Computed properties of PtZr2Se3Te2S (Cm)

PtZr2Se3Te2S was modelled from HfZr2Se3Te3 (Cm; itself made from ZrSe2 by substitution) by replacing 33.3% of the Te by S in an ordered pattern, then replacing Hf by Pt.

VASP relaxed the cell in r2SCAN+D3(BJ), with PBE PAW potentials (S, Se, Zr_sv, Te, Pt), a 450 eV cutoff, Gaussian smearing of 0.1 eV. That geometry also served for the hybrid HSE06+D3(BJ) (VASP) and LDA (GPAW). A copy was also relaxed with rev-vdW-DF2 (VASP).

Computing times, on virtual CPUs of a shared Intel Xeon server
Method | k-points | One run
r2SCAN+D3(BJ) (VASP) | 8×8×4 | not given
r2SCAN+D3(BJ) (GPAW) | 8×8×4 | 9.1 min on 8 CPUs
rev-vdW-DF2 (VASP) | 8×8×4 | not given
LDA (GPAW) | 8×8×4 | 7.8 min on 4 CPUs
OFR2 (VASP) | 8×8×4 | not given
HSE06+D3(BJ) (VASP) | 8×8×4 | not given
One run is the wall time to compute the 9-atom cell from scratch, at fixed geometry with those k-points, plus any analysis of its bands, orbitals and charges, which differs between methods. HSE06+D3(BJ) (VASP) takes its exact exchange from every second k-point along each axis.

Spin-orbit coupling is left out of the properties listed below, though the crystal holds Pt and Te. The formation energy's elemental references include the S8 molecule. The density of states is a broadened average over interpolated bands, and can be 20% or more from the value at the Fermi level itself.

{"space_group": "Cm (No. 8)", "abc_angstrom": [14.502, 3.795, 9.327], "angles": [90, 110.57, 90], "sites": [["Se", "2a", 0.8131, 0, 0.8136], ["Se", "2a", 0.8661, 0, 0.4845], ["Se", "2a", 0.4645, 0, 0.1863], ["Zr", "2a", 0.004, 0, 0.0214], ["Zr", "2a", 0.6763, 0, 0.347], ["S", "2a", 0.1864, 0, 0.1643], ["Te", "2a", 0.5288, 0, 0.7996], ["Te", "2a", 0.1294, 0, 0.5389], ["Pt", "2a", 0.3314, 0, 0.6444]]}

Method | Band gap (eV) | Formation energy (eV/atom) | Volume per atom (Å³) | Density of states at E_F (states/eV per atom)
r2SCAN+D3(BJ) | 0.10 | −1.038 | 26.70 | n/a
HSE06+D3(BJ) | 0.52 | n/a | n/a | n/a
rev-vdW-DF2 | 0.00 | −0.905 | 26.06 | 0.40
LDA | 0.00 | n/a | n/a | 0.34